Relaxed structures: LaBC

In LaBC, every La atom was replaced by Ce, Pr or Nd. Each began in the structure of LaBC, and the atoms and the lattice relaxed within its symmetry.

LaBC (I4mm), relaxed in LDA (GPAW):
{"group": "I4mm", "cell": {"a": 3.943, "c": 6.765}, "sites": [["B", "2a", 0, 0, 0.5986], ["C", "2a", 0, 0, 0.3935], ["La", "2a", 0, 0, 0.0079]]}

LaBC (I4mm), relaxed in optB88-vdW (CP2K):
{"group": "I4mm", "cell": {"a": 4.057, "c": 6.879}, "sites": [["B", "2a", 0, 0, 0.5952], ["C", "2a", 0, 0, 0.3935], ["La", "2a", 0, 0, 0.0112]]}

CeBC (I4mm), unstable to distortion according to a learned potential, relaxed in LDA (GPAW):
{"group": "I4mm", "cell": {"a": 3.74, "c": 6.429}, "sites": [["B", "2a", 0, 0, 0.6063], ["C", "2a", 0, 0, 0.3874], ["Ce", "2a", 0, 0, 0.0063]]}

NdBC (I4mm), spin-polarized, unstable to distortion according to a learned potential, relaxed in r2SCAN (our DFT code):
{"group": "I4mm", "cell": {"a": 3.942, "c": 6.672}, "sites": [["B", "2a", 0, 0, 0.5984], ["C", "2a", 0, 0, 0.3908], ["Nd", "2a", 0, 0, 0.0108]]}

NdBC (I4mm), held on the lattice of LaBC, spin-polarized, relaxed in PBEsol (VASP):
{"group": "I4mm", "cell": {"a": 3.976, "c": 6.812}, "sites": [["B", "2a", 0, 0, 0.5968], ["C", "2a", 0, 0, 0.3901], ["Nd", "2a", 0, 0, 0.0131]]}
